RuRhCo2 (P2/m)

This crystal was modelled from IrRhCo2 (P2/m; itself made from Co by substitution) by replacing Ir by Ru.

Structure relaxed by PBEsol in the program VASP. Relaxed separately: the machine-learned potential MACE-MPA-0.

Computing times, on virtual CPUs of a shared server
Method | k-points | One run
PBEsol (VASP) | 13×8×7 | 3.2 min on 2 CPUs
MACE-MPA-0 | n/a | under 1 s on 1 CPU
One run is the wall time to compute the 4-atom cell from scratch, at fixed geometry with those k-points, plus any analysis of its bands, orbitals and charges, which differs between methods.

A machine-learned potential finds that this structure, once disturbed, distorts and gains at least 206 meV per atom. The density of states is a broadened average over interpolated bands, and can be 20% or more from the value at the Fermi level itself. In a related crystal, the mean Fermi velocity still moved on a denser k-mesh. The Fermi velocity is from interpolated bands, which at times puts it 10 to 20% too low. Bulk RuRhCo2 was computed with parallel spins. At its relaxed geometry under PBEsol, the lower of two antiparallel starts ends within 15 meV per magnetic atom, so the true order is left open.

The crystal is monoclinic (P2/m). Its primitive cell in POSCAR format:
RuRhCo2
1.0
2.5465 0 0.182
0 4.2392 0
-0.5082 0 4.5742
Co Rh Ru
2 1 1
Direct
0.6846 0 0.7448
0.3154 0 0.2552
0.5 0.5 0
0 0.5 0.5

At 0 K, MACE-MPA-0 finds it unstable, with imaginary vibration at the zone centre (down to 78i cm⁻¹). In PBEsol it is unstable against its elements.

Property | PBEsol | MACE-MPA-0
Formation energy (eV/atom) | 0.348 | 0.317
Spin moment per atom (μB) | 1.07 | n/a
Volume per atom (Å³) | 12.44 | 13.08
Bulk modulus (GPa) | n/a | 223
Density of states at E_F (states/eV per atom) | 1.63 | n/a
Mean Fermi velocity (10⁵ m/s) | 2.2 | n/a

It has no band gap in PBEsol, and the states at the Fermi level are mainly Co d and Ru d.